Relaxed structures: CuCl2

In CuCl2, every Cu atom was replaced by Fe or Co. Each began in the structure of CuCl2, and the atoms and the lattice relaxed within its symmetry.

FeCl2 (C2/m), held on the lattice of CuCl2, spin-polarized, relaxed in rev-vdW-DF2 (VASP):
{"group": "C2/m", "cell": {"a": 6.841, "b": 3.315, "c": 6.533, "beta": 119.8}, "sites": [["Cl", "4i", 0.2254, 0, 0.7633], ["Fe", "2a", 0, 0, 0]]}
